Relaxed structures: Li2TaNbO6

Films of Li2TaNbO6 with (11-20) faces were cut to different thicknesses. Each has the bulk's composition, and bare surfaces. Indices refer to the conventional cell of the ordered crystal (R-3). The in-plane lattice was held at the bulk's, and all atoms relaxed.

The (11-20) surface of Li2TaNbO6 (R-3), 5.2 Å film, relaxed in PBEsol (Quantum ESPRESSO):
20
Lattice="7.5133 -0.0025 0 -0.4192 5.4434 0 0 0 17.581" pbc="T T F"
O 3.273 1.249 6.034
Li 1.513 0.696 6.518
O 5.663 2.498 6.948
O -0.266 4.852 6.86
Li 6.068 0.461 7.274
Nb 3.677 2.391 7.333
O 1.548 2.66 7.424
Ta -0.239 3.249 7.764
O 3.751 4.301 8.072
O 7.125 1.319 8.751
O 3.935 1.399 8.83
O 6.89 3.861 9.509
Ta 3.367 4.915 9.817
O 1.999 0.06 10.157
Nb 7.384 0.327 10.248
Li 4.992 2.257 10.307
O 5.397 0.22 10.633
O 3.394 3.312 10.721
Li 2.034 2.025 11.063
O 0.274 1.472 11.547

The (11-20) surface of Li2TaNbO6 (R-3), 7.7 Å film, relaxed in PBEsol (Quantum ESPRESSO):
30
Lattice="7.5133 -0.0025 0 -0.4192 5.4434 0 0 0 20.1642" pbc="T T F"
O 2.677 1.319 6.419
O 6.758 4.281 6.538
Li 0.925 5.376 7.002
O 5.252 2.059 7.249
Li 5.742 0.036 7.461
Nb 3.341 2.525 7.531
Ta 7.01 2.879 7.661
O 1.42 3.217 7.727
O 0.044 0.902 8.317
O 3.722 4.495 8.353
O 3.244 1.714 9.2
O 6.53 3.673 9.287
Li 1.714 2.902 9.781
O 1.458 4.859 9.995
Nb 0 0 10.082
Ta 3.757 -0.001 10.082
O 5.636 0.581 10.169
Li 5.38 2.538 10.383
O 0.564 1.768 10.877
O 3.85 3.727 10.965
O 3.372 0.946 11.811
O 7.051 4.539 11.847
O 5.674 2.224 12.437
Ta 0.084 2.562 12.503
Nb 3.753 2.916 12.634
Li 1.352 5.404 12.703
O 1.842 3.382 12.915
Li 6.169 0.065 13.162
O 0.336 1.16 13.626
O 4.417 4.122 13.745

The (11-20) surface of Li2TaNbO6 (R-3), 10.3 Å film, relaxed in PBEsol (Quantum ESPRESSO):
40
Lattice="7.5133 -0.0025 0 -0.4192 5.4434 0 0 0 22.7474" pbc="T T F"
O 3.065 1.03 6.499
O 7.076 4.666 6.686
O 5.417 2.455 6.839
Li 5.859 0.206 7.22
Li 1.455 5.167 7.187
Nb 3.556 2.438 7.45
O 1.575 3.024 7.558
Ta 7.132 3.097 7.61
O 3.853 4.449 8.279
O 7.011 1.176 8.523
O 3.88 1.706 9.116
O 6.656 3.77 9.28
O 1.849 0.023 9.446
Ta 3.361 5.19 9.946
Nb 0.007 0.191 10.04
Li 2.124 2.15 10.216
Li 5.516 2.36 10.183
O 5.569 0.166 10.613
O 3.094 3.642 10.97
O 0.37 1.705 11.144
O 3.177 1.016 11.604
O 0.034 4.522 11.777
O 5.491 2.552 12.134
Li 1.423 0.57 12.531
Li 5.544 0.358 12.565
Nb 3.54 2.529 12.707
Ta 7.28 2.971 12.802
O 1.698 2.698 13.301
O 3.985 4.392 13.468
O 7.181 1.012 13.632
O 4.049 1.541 14.224
O 6.788 3.712 14.469
Ta 3.509 5.065 15.138
O 1.553 5.14 15.19
Nb -0.009 0.283 15.297
Li 5.201 2.512 15.527
Li 1.673 2.997 15.56
O 5.643 0.263 15.908
O 3.565 3.495 16.061
O 0.482 1.69 16.248
